Relaxed structures: TaWC2

Biaxial strain was applied to TaWC2 in the (001) plane. Positive strain is tensile. The atoms and the rest of the lattice relaxed, so that the only stress is the imposed one.

TaWC2 (P4/mmm), unstable to distortion according to a learned potential, relaxed in PBE (CP2K):
{"group": "P4/mmm", "cell": {"a": 3.118, "c": 4.397}, "sites": [["C", "1b", 0, 0, 0.5], ["C", "1c", 0.5, 0.5, 0], ["Ta", "1a", 0, 0, 0], ["W", "1d", 0.5, 0.5, 0.5]]}

TaWC2 (P4/mmm), -1.2% biaxial strain in the (001) plane, relaxed in PBEsol (VASP):
{"group": "P4/mmm", "cell": {"a": 3.073, "c": 4.404}, "sites": [["C", "1b", 0, 0, 0.5], ["C", "1c", 0.5, 0.5, 0], ["Ta", "1a", 0, 0, 0], ["W", "1d", 0.5, 0.5, 0.5]]}

TaWC2 (P4/mmm), -1.2% biaxial strain in the (001) plane, relaxed in r2SCAN (VASP):
{"group": "P4/mmm", "cell": {"a": 3.087, "c": 4.429}, "sites": [["C", "1b", 0, 0, 0.5], ["C", "1c", 0.5, 0.5, 0], ["Ta", "1a", 0, 0, 0], ["W", "1d", 0.5, 0.5, 0.5]]}

TaWC2 (P4/mmm), -1.2% biaxial strain in the (001) plane, relaxed in PBE (CP2K):
{"group": "P4/mmm", "cell": {"a": 3.081, "c": 4.418}, "sites": [["C", "1b", 0, 0, 0.5], ["C", "1c", 0.5, 0.5, 0], ["Ta", "1a", 0, 0, 0], ["W", "1d", 0.5, 0.5, 0.5]]}

TaWC2 (P4/mmm), +1.2% biaxial strain in the (001) plane, relaxed in PBEsol (VASP):
{"group": "P4/mmm", "cell": {"a": 3.148, "c": 4.368}, "sites": [["C", "1b", 0, 0, 0.5], ["C", "1c", 0.5, 0.5, 0], ["Ta", "1a", 0, 0, 0], ["W", "1d", 0.5, 0.5, 0.5]]}

TaWC2 (P4/mmm), +1.2% biaxial strain in the (001) plane, relaxed in r2SCAN (VASP):
{"group": "P4/mmm", "cell": {"a": 3.161, "c": 4.387}, "sites": [["C", "1b", 0, 0, 0.5], ["C", "1c", 0.5, 0.5, 0], ["Ta", "1a", 0, 0, 0], ["W", "1d", 0.5, 0.5, 0.5]]}

TaWC2 (P4/mmm), +1.2% biaxial strain in the (001) plane, relaxed in PBE (CP2K):
{"group": "P4/mmm", "cell": {"a": 3.156, "c": 4.38}, "sites": [["C", "1b", 0, 0, 0.5], ["C", "1c", 0.5, 0.5, 0], ["Ta", "1a", 0, 0, 0], ["W", "1d", 0.5, 0.5, 0.5]]}

TaWC2 (P4/mmm), +2.4% biaxial strain in the (001) plane, relaxed in PBEsol (VASP):
{"group": "P4/mmm", "cell": {"a": 3.185, "c": 4.352}, "sites": [["C", "1b", 0, 0, 0.5], ["C", "1c", 0.5, 0.5, 0], ["Ta", "1a", 0, 0, 0], ["W", "1d", 0.5, 0.5, 0.5]]}

TaWC2 (P4/mmm), +2.4% biaxial strain in the (001) plane, relaxed in r2SCAN (VASP):
{"group": "P4/mmm", "cell": {"a": 3.199, "c": 4.37}, "sites": [["C", "1b", 0, 0, 0.5], ["C", "1c", 0.5, 0.5, 0], ["Ta", "1a", 0, 0, 0], ["W", "1d", 0.5, 0.5, 0.5]]}

TaWC2 (P4/mmm), +2.4% biaxial strain in the (001) plane, relaxed in PBE (CP2K):
{"group": "P4/mmm", "cell": {"a": 3.193, "c": 4.364}, "sites": [["C", "1b", 0, 0, 0.5], ["C", "1c", 0.5, 0.5, 0], ["Ta", "1a", 0, 0, 0], ["W", "1d", 0.5, 0.5, 0.5]]}

TaWC2 (P4/mmm), +2.4% biaxial strain in the (001) plane, other dimensions held, relaxed in PBEsol (VASP):
{"group": "P4/mmm", "cell": {"a": 3.185, "c": 4.385}, "sites": [["C", "1b", 0, 0, 0.5], ["C", "1c", 0.5, 0.5, 0], ["Ta", "1a", 0, 0, 0], ["W", "1d", 0.5, 0.5, 0.5]]}

TaWC2 (P4/mmm), +2.4% biaxial strain in the (001) plane, other dimensions held, relaxed in r2SCAN (VASP):
{"group": "P4/mmm", "cell": {"a": 3.199, "c": 4.405}, "sites": [["C", "1b", 0, 0, 0.5], ["C", "1c", 0.5, 0.5, 0], ["Ta", "1a", 0, 0, 0], ["W", "1d", 0.5, 0.5, 0.5]]}

TaWC2 (P4/mmm), +2.4% biaxial strain in the (001) plane, other dimensions held, relaxed in PBE (CP2K):
{"group": "P4/mmm", "cell": {"a": 3.193, "c": 4.397}, "sites": [["C", "1b", 0, 0, 0.5], ["C", "1c", 0.5, 0.5, 0], ["Ta", "1a", 0, 0, 0], ["W", "1d", 0.5, 0.5, 0.5]]}
